Relaxed structures: ZnCu2SiS4

In ZnCu2SiS4, every Cu atom was replaced by Li, Ag or Au. Each began in the structure of ZnCu2SiS4, and the atoms and the lattice relaxed within its symmetry.

ZnLi2SiS4 (Pmn21), relaxed in PBEsol:
{"group": "Pmn2_1", "cell": {"a": 7.278, "b": 6.781, "c": 6.154}, "sites": [["Li", "4b", 0.246, 0.8323, 0.0065], ["S", "2a", 0, 0.3344, 0.6596], ["S", "2a", 0, 0.6287, 0.1291], ["S", "4b", 0.2376, 0.177, 0.1157], ["Si", "2a", 0, 0.3358, 0.0063], ["Zn", "2a", 0, 0.6442, 0.5078]]}

ZnAg2SiS4 (Pmn21), relaxed in r2SCAN+D3(BJ):
{"group": "Pmn2_1", "cell": {"a": 7.263, "b": 7.007, "c": 6.411}, "sites": [["Ag", "4b", 0.2381, 0.8329, 0.9934], ["S", "2a", 0, 0.3471, 0.6785], ["S", "2a", 0, 0.6083, 0.1501], ["S", "4b", 0.2396, 0.1785, 0.104], ["Si", "2a", 0, 0.3351, 0.0096], ["Zn", "2a", 0, 0.6386, 0.5142]]}

ZnAu2SiS4 (Pmn21), relaxed in r2SCAN:
{"group": "Pmn2_1", "cell": {"a": 7.429, "b": 7.087, "c": 6.424}, "sites": [["Au", "4b", 0.2018, 0.7523, 0.9461], ["S", "2a", 0, 0.3351, 0.6843], ["S", "2a", 0, 0.5918, 0.1792], ["S", "4b", 0.2343, 0.1622, 0.1014], ["Si", "2a", 0, 0.3246, 0.0149], ["Zn", "2a", 0, 0.6466, 0.5738]]}

ZnAu2SiS4 (Pmn21), relaxed in PBEsol:
{"group": "Pmn2_1", "cell": {"a": 7.364, "b": 6.882, "c": 6.341}, "sites": [["Au", "4b", 0.2039, 0.7651, 0.9518], ["S", "2a", 0, 0.3302, 0.6743], ["S", "2a", 0, 0.5951, 0.1805], ["S", "4b", 0.2352, 0.1527, 0.0994], ["Si", "2a", 0, 0.3231, 0.0112], ["Zn", "2a", 0, 0.6523, 0.5787]]}
